Relaxed structures: ZrNb3CN3

In ZrNb3CN3, every Nb atom was replaced by V, Mo or Hf. Each began in the structure of ZrNb3CN3, and the atoms and the lattice relaxed within its symmetry.

ZrNb3CN3 (Amm2), relaxed in PBEsol (our DFT code):
{"group": "Amm2", "cell": {"a": 3.149, "b": 8.911, "c": 6.276}, "sites": [["C", "2a", 0, 0, 0.5004], ["N", "2a", 0, 0, 0.0089], ["N", "4e", 0.5, 0.2471, 0.2445], ["Nb", "2b", 0.5, 0, 0.26], ["Nb", "4d", 0, 0.2373, 0.4939], ["Zr", "2b", 0.5, 0, 0.7538]]}

ZrNb3CN3 (Amm2), relaxed in TM (VASP):
{"group": "Amm2", "cell": {"a": 3.167, "b": 8.959, "c": 6.309}, "sites": [["C", "2a", 0, 0, 0.502], ["N", "2a", 0, 0, 0.0091], ["N", "4e", 0.5, 0.2471, 0.2435], ["Nb", "2b", 0.5, 0, 0.263], ["Nb", "4d", 0, 0.2351, 0.4927], ["Zr", "2b", 0.5, 0, 0.7536]]}

ZrV3CN3 (Amm2), relaxed in PBEsol (our DFT code):
{"group": "Amm2", "cell": {"a": 3.011, "b": 8.44, "c": 5.969}, "sites": [["C", "2a", 0, 0, 0.4918], ["N", "2a", 0, 0, 0.0222], ["N", "4e", 0.5, 0.2399, 0.2417], ["V", "2b", 0.5, 0, 0.264], ["V", "4d", 0, 0.2311, 0.4881], ["Zr", "2b", 0.5, 0, 0.7623]]}

ZrV3CN3 (Amm2), relaxed in TM (VASP):
{"group": "Amm2", "cell": {"a": 3.033, "b": 8.505, "c": 6.012}, "sites": [["C", "2a", 0, 0, 0.493], ["N", "2a", 0, 0, 0.022], ["N", "4e", 0.5, 0.2402, 0.2412], ["V", "2b", 0.5, 0, 0.2648], ["V", "4d", 0, 0.2305, 0.4877], ["Zr", "2b", 0.5, 0, 0.7624]]}

ZrMo3CN3 (Amm2), unstable to distortion according to a learned potential, relaxed in PBEsol (our DFT code):
{"group": "Amm2", "cell": {"a": 2.997, "b": 8.536, "c": 6.526}, "sites": [["C", "2a", 0, 0, 0.5165], ["Mo", "2b", 0.5, 0, 0.2854], ["Mo", "4d", 0, 0.2446, 0.4694], ["N", "2a", 0, 0, 0.0298], ["N", "4e", 0.5, 0.2394, 0.2302], ["Zr", "2b", 0.5, 0, 0.7691]]}

ZrMo3CN3 (Amm2), unstable to distortion according to a learned potential, relaxed in TM (VASP):
{"group": "Amm2", "cell": {"a": 3.006, "b": 8.582, "c": 6.596}, "sites": [["C", "2a", 0, 0, 0.5176], ["Mo", "2b", 0.5, 0, 0.2873], ["Mo", "4d", 0, 0.244, 0.4693], ["N", "2a", 0, 0, 0.0283], ["N", "4e", 0.5, 0.2395, 0.2298], ["Zr", "2b", 0.5, 0, 0.7686]]}

ZrHf3CN3 (Amm2), relaxed in r2SCAN (our DFT code):
{"group": "Amm2", "cell": {"a": 3.233, "b": 9.138, "c": 6.47}, "sites": [["C", "2a", 0, 0, 0.4963], ["Hf", "2b", 0.5, 0, 0.2536], ["Hf", "4d", 0, 0.2471, 0.4998], ["N", "2a", 0, 0, 0.0048], ["N", "4e", 0.5, 0.2475, 0.2494], ["Zr", "2b", 0.5, 0, 0.7468]]}

ZrHf3CN3 (Amm2), relaxed in PBEsol (our DFT code):
{"group": "Amm2", "cell": {"a": 3.214, "b": 9.081, "c": 6.429}, "sites": [["C", "2a", 0, 0, 0.497], ["Hf", "2b", 0.5, 0, 0.2526], ["Hf", "4d", 0, 0.2479, 0.4998], ["N", "2a", 0, 0, 0.0041], ["N", "4e", 0.5, 0.2479, 0.2494], ["Zr", "2b", 0.5, 0, 0.7479]]}

ZrHf3CN3 (Amm2), relaxed in TM (VASP):
{"group": "Amm2", "cell": {"a": 3.221, "b": 9.102, "c": 6.445}, "sites": [["C", "2a", 0, 0, 0.4962], ["Hf", "2b", 0.5, 0, 0.2533], ["Hf", "4d", 0, 0.2476, 0.4998], ["N", "2a", 0, 0, 0.0054], ["N", "4e", 0.5, 0.2473, 0.2493], ["Zr", "2b", 0.5, 0, 0.747]]}

ZrMo3CN3 (Amm2), held on the lattice of ZrNb3CN3, relaxed in r2SCAN (our DFT code):
{"group": "Amm2", "cell": {"a": 3.176, "b": 8.988, "c": 6.326}, "sites": [["C", "2a", 0, 0, 0.5167], ["Mo", "2b", 0.5, 0, 0.2849], ["Mo", "4d", 0, 0.2364, 0.4657], ["N", "2a", 0, 0, 0.0199], ["N", "4e", 0.5, 0.2374, 0.2372], ["Zr", "2b", 0.5, 0, 0.7726]]}

ZrMo3CN3 (Amm2), held on the lattice of ZrNb3CN3, relaxed in PBEsol (our DFT code):
{"group": "Amm2", "cell": {"a": 3.149, "b": 8.911, "c": 6.276}, "sites": [["C", "2a", 0, 0, 0.5152], ["Mo", "2b", 0.5, 0, 0.2823], ["Mo", "4d", 0, 0.2384, 0.4689], ["N", "2a", 0, 0, 0.0242], ["N", "4e", 0.5, 0.2373, 0.2342], ["Zr", "2b", 0.5, 0, 0.772]]}

ZrMo3CN3 (Amm2), held on the lattice of ZrNb3CN3, relaxed in TM (VASP):
{"group": "Amm2", "cell": {"a": 3.167, "b": 8.958, "c": 6.31}, "sites": [["C", "2a", 0, 0, 0.5168], ["Mo", "2b", 0.5, 0, 0.2849], ["Mo", "4d", 0, 0.2387, 0.4688], ["N", "2a", 0, 0, 0.0242], ["N", "4e", 0.5, 0.2374, 0.2325], ["Zr", "2b", 0.5, 0, 0.7716]]}
